Crystal record: MgGeO3 (R-3c)

MgGeO3 was built from MgCO3 (R-3c) by replacing C by Ge.

How was it computed?
The geometry is from PBEsol (VASP, 520 eV cutoff) under symmetry constraints. Single-point runs followed with r2SCAN (GPAW). Values from the machine-learned potential PET-MAD-S 1.6 follow a separate relaxation.

Computing times, on virtual CPUs of a shared server
Method | k-points | One run
PBEsol (VASP) | 7×7×7 | not given
r2SCAN (GPAW) | 7×7×7 | 10 min on 6 CPUs
PET-MAD-S 1.6 | n/a | under 1 s on 1 CPU
One run is the wall time to compute the 10-atom cell from scratch, at fixed geometry with those k-points, plus any analysis of its bands, orbitals and charges, which differs between methods.

Where are the atoms?
The crystal is trigonal, R-3c (No. 167, hexagonal axes), with a = 5.128 Å, c = 14.270 Å. Its sites are Ge 6a (0, 0, 1/4); O 18e (0, 0.3353, 1/4); Mg 6b (0, 0, 0). Mg has 6 O at 2.08 Å; Ge has 3 O at 1.72 Å.

What is known of its stability?
At 0 K, PBEsol finds it unstable, with imaginary vibration at the zone centre (down to 110i cm⁻¹).

What does the calculation predict?
Property | Method and value
Band gap (eV) | PBEsol gives 2.50, r2SCAN gives 3.25
Formation energy (eV/atom) | PBEsol gives −2.061
Volume per atom (Å³) | PBEsol gives 10.83, PET-MAD-S 1.6 gives 10.87
Bulk modulus (GPa) | PBEsol gives 106, PET-MAD-S 1.6 gives 110
Harmonic-mean electron mass (m_e) | PBEsol gives 0.307
Mean electronic permittivity | PBEsol gives 3.89
Shear modulus (GPa) | PBEsol gives 55, PET-MAD-S 1.6 gives 66
Debye temperature from elasticity (K) | PBEsol gives 527, PET-MAD-S 1.6 gives 578
Highest TO phonon at Γ (cm⁻¹) | PBEsol gives 772, PET-MAD-S 1.6 gives 807

In PBEsol the gap is direct; the valence edge is mainly O p; the conduction edge is mainly O s, O p and Ge s.

What has been measured?
A sample of this composition has been made, with a cell that fits R-3 (Hunt et al., 2020).